Relaxed structures: Tl2Te3

Films of Tl2Te3 with (010) faces were cut to different thicknesses. Each has the bulk's composition, and bare surfaces. The in-plane lattice was held at the bulk's, and all atoms relaxed.

Tl2Te3 (C2/c), relaxed in r2SCAN (VASP):
{"group": "C2/c", "cell": {"a": 13.45, "b": 6.629, "c": 8.122, "beta": 106.32}, "sites": [["Te", "4e", 0, 0.3566, 0.75], ["Te", "8f", 0.1808, 0.3533, 0.0733], ["Tl", "8f", 0.1079, 0.1618, 0.4481]]}

Tl2Te3 (C2/c), relaxed in PBEsol (GPAW):
{"group": "C2/c", "cell": {"a": 12.92, "b": 6.458, "c": 7.875, "beta": 106.06}, "sites": [["Te", "4e", 0, 0.3681, 0.75], ["Te", "8f", 0.1808, 0.3605, 0.0829], ["Tl", "8f", 0.1065, 0.1484, 0.4482]]}

The (010) surface of Tl2Te3 (C2/c), 6.5 Å film, relaxed in r2SCAN (VASP):
20
Lattice="8.1233 -0.0378 0 -3.7212 12.9239 0 0 0 17.7572" pbc="T T F"
Te 2.354 4.065 6.728
Te -2.014 8.84 6.728
Tl -0.44 1.661 6.761
Te 4.232 6.434 6.83
Tl 0.781 11.244 6.761
Te 4.116 2.181 7.827
Te 4.348 10.686 7.827
Te 2.031 -0.009 8.007
Tl -1.04 4.999 7.994
Tl 1.38 7.906 7.994
Te 6.092 -0.028 9.75
Tl 3.022 4.98 9.763
Tl 5.442 7.887 9.763
Te 0.054 2.2 9.93
Te 0.286 10.705 9.93
Te 0.17 6.452 10.927
Tl 3.622 1.642 10.996
Te 6.416 4.046 11.029
Te 2.048 8.822 11.029
Tl 4.842 11.225 10.996

The (010) surface of Tl2Te3 (C2/c), 6.5 Å film, relaxed in PBEsol (GPAW):
20
Lattice="7.8761 -0.0079 0 -3.5627 12.4189 0 0 0 17.7572" pbc="T T F"
Tl -0.456 1.641 6.746
Tl 0.831 10.773 6.746
Te 2.232 3.898 6.772
Te 4.126 6.203 6.842
Te -1.857 8.516 6.772
Te 4.089 2.09 7.893
Te 4.163 10.317 7.893
Te 1.969 -0.002 8.049
Tl -0.954 4.836 8.014
Tl 1.329 7.579 8.014
Te 5.907 -0.006 9.708
Tl 2.984 4.832 9.743
Tl 5.267 7.575 9.743
Te 0.151 2.094 9.864
Te 0.225 10.321 9.864
Te 0.188 6.207 10.915
Tl 3.482 1.638 11.011
Te 6.17 3.894 10.986
Te 2.081 8.512 10.986
Tl 4.769 10.769 11.011

The (010) surface of Tl2Te3 (C2/c), 9.7 Å film, relaxed in r2SCAN (VASP):
30
Lattice="8.1233 -0.0378 0 -3.7212 12.9239 0 0 0 20.9933" pbc="T T F"
Te 2.281 4.103 6.53
Te 4.232 6.434 6.494
Te -1.94 8.802 6.53
Tl 7.618 1.509 6.726
Tl 0.846 11.358 6.726
Te 3.988 2.315 7.84
Te 4.476 10.552 7.84
Tl -1.237 5.19 7.904
Tl 1.577 7.715 7.904
Te 2.031 -0.009 7.973
Te 6.092 -0.028 9.744
Tl 2.99 4.936 9.789
Tl 5.474 7.931 9.789
Te -0.046 2.304 9.889
Te 0.387 10.601 9.889
Te 6.309 4.121 11.105
Te 2.155 8.747 11.105
Tl 3.273 1.488 11.205
Te 0.17 6.452 11.25
Tl -2.932 11.417 11.205
Te 4.232 6.434 13.02
Tl 7.5 1.234 13.089
Tl 0.964 11.633 13.089
Te 2.275 4.109 13.153
Te -1.934 8.796 13.153
Tl -1.355 4.915 14.267
Tl 1.695 7.99 14.267
Te 2.031 -0.009 14.499
Te 3.982 2.321 14.464
Te 4.482 10.546 14.464

The (010) surface of Tl2Te3 (C2/c), 9.7 Å film, relaxed in PBEsol (GPAW):
30
Lattice="7.8761 -0.0079 0 -3.5627 12.4189 0 0 0 20.9933" pbc="T T F"
Te 4.126 6.203 6.535
Te 2.211 3.91 6.607
Te -1.836 8.505 6.607
Tl -0.449 1.595 6.704
Tl 0.824 10.82 6.704
Te 4.01 2.18 7.936
Te 4.242 10.227 7.936
Tl -1.14 5.021 8.024
Tl 1.515 7.394 8.024
Te 1.969 -0.002 8.083
Te 5.907 -0.006 9.639
Tl 2.929 4.755 9.737
Tl 5.323 7.652 9.737
Te 0.034 2.227 9.836
Te 0.341 10.188 9.836
Te 6.061 3.975 11.158
Te 2.191 8.432 11.158
Tl 3.166 1.447 11.257
Tl -2.79 10.968 11.257
Te 0.188 6.207 11.355
Te 4.126 6.203 12.911
Tl 7.235 1.18 12.969
Tl 1.017 11.227 12.969
Te 2.085 4.022 13.057
Te -1.71 8.393 13.057
Tl 6.543 4.607 14.29
Tl 1.708 7.8 14.29
Te 3.884 2.292 14.386
Te 4.368 10.115 14.386
Te 1.969 -0.002 14.459

The (010) surface of Tl2Te3 (C2/c), 12.9 Å film, relaxed in r2SCAN (VASP):
40
Lattice="8.1233 -0.0378 0 -3.7212 12.9239 0 0 0 24.2295" pbc="T T F"
Te 2.267 4.127 6.522
Te 4.232 6.434 6.534
Te -1.926 8.778 6.522
Tl 7.58 1.536 6.687
Tl 0.884 11.332 6.687
Te 3.982 2.315 7.775
Te 4.481 10.553 7.775
Te 2.031 -0.009 7.879
Tl -1.158 5.148 7.929
Tl 1.499 7.757 7.929
Te 6.092 -0.028 9.686
Tl 3.039 4.981 9.727
Tl 5.425 7.886 9.727
Te -0.095 2.349 9.825
Te 0.436 10.556 9.825
Tl 3.277 1.404 10.974
Tl -2.936 11.501 10.974
Te 6.296 4.135 11.134
Te 2.168 8.732 11.134
Te 0.17 6.452 11.164
Te 2.234 4.154 13.095
Te 4.232 6.434 13.065
Te -1.894 8.751 13.095
Tl 7.339 1.385 13.256
Tl 1.125 11.482 13.256
Te 3.966 2.33 14.404
Te 4.498 10.537 14.404
Te 2.031 -0.009 14.543
Tl -1.022 5 14.503
Tl 1.363 7.905 14.503
Tl 2.903 5.13 16.301
Tl 5.561 7.738 16.301
Te 6.092 -0.028 16.35
Te -0.079 2.334 16.454
Te 0.42 10.571 16.454
Tl 3.519 1.555 17.543
Tl -3.178 11.35 17.543
Te 6.328 4.108 17.707
Te 0.17 6.452 17.696
Te 2.135 8.76 17.707

The (010) surface of Tl2Te3 (C2/c), 12.9 Å film, relaxed in PBEsol (GPAW):
40
Lattice="7.8761 -0.0079 0 -3.5627 12.4189 0 0 0 24.2295" pbc="T T F"
Te 2.211 3.916 6.613
Te 4.126 6.203 6.585
Te -1.836 8.499 6.613
Tl -0.45 1.629 6.732
Tl 0.825 10.786 6.732
Te 4.003 2.181 7.933
Te 4.248 10.226 7.933
Tl -1.077 4.989 8.048
Tl 1.453 7.426 8.048
Te 1.969 -0.002 8.051
Te 5.907 -0.006 9.674
Tl 2.971 4.801 9.707
Tl 5.281 7.606 9.707
Te -0.03 2.287 9.853
Te 0.405 10.128 9.853
Tl 3.152 1.348 11.103
Tl -2.776 11.067 11.103
Te 6.021 4.024 11.24
Te 2.23 8.383 11.24
Te 0.188 6.207 11.277
Te 2.083 4.028 12.989
Te 4.126 6.203 12.953
Te -1.708 8.387 12.989
Tl 7.09 1.344 13.126
Tl 1.162 11.063 13.126
Te 3.908 2.283 14.376
Te 4.343 10.124 14.376
Tl -0.967 4.805 14.523
Tl 1.343 7.61 14.523
Te 1.969 -0.002 14.556
Te 5.907 -0.006 16.178
Tl 2.861 4.985 16.181
Tl 5.391 7.422 16.181
Te 0.065 2.185 16.296
Te 0.31 10.23 16.296
Tl 3.488 1.625 17.497
Tl 4.763 10.782 17.497
Te 6.149 3.912 17.617
Te 0.188 6.207 17.644
Te 2.102 8.495 17.617
